CrCoB2 (Pmn21)

This crystal was modelled from FeCoB2 (Pmn21; itself made from FeB by substitution) by replacing Fe by Cr.

PBEsol: plane-wave DFT (VASP), gave the structure
SevenNet-l3i5: machine-learned potential, relaxed for itself

Computing times, on virtual CPUs of a shared server
Method | k-points | One run
PBEsol (VASP) | 13×7×10 | 2.9 min on 1 CPU
SevenNet-l3i5 | n/a | under 1 s on 1 CPU
One run is the wall time to compute the 8-atom cell from scratch, at fixed geometry with those k-points, plus any analysis of its bands, orbitals and charges, which differs between methods.

The density of states is a broadened average over interpolated bands, and can be 20% or more from the value at the Fermi level itself. The properties listed below are for a state with no moment on Co or Cr.

Orthorhombic, Pmn21 (No. 31), with a = 2.941 Å, b = 5.335 Å, c = 4.028 Å
B 2a (0, 0.701, 0.881), 2a (0, 0.231, 0.617)
Cr 2a (0, 0.062, 0.125)
Co 2a (0, 0.585, 0.377)

Method | Formation energy (eV/atom) | Volume per atom (Å³) | Bulk modulus (GPa) | Density of states at E_F (states/eV per atom)
PBEsol | −0.452 | 7.90 | n/a | 0.86
SevenNet-l3i5 | −0.457 | 8.20 | 249 | n/a

It has no band gap in PBEsol, and the states at the Fermi level are mainly Cr d and Co d.

At 0 K, SevenNet-l3i5 finds no imaginary vibration in a supercell of 64 atoms.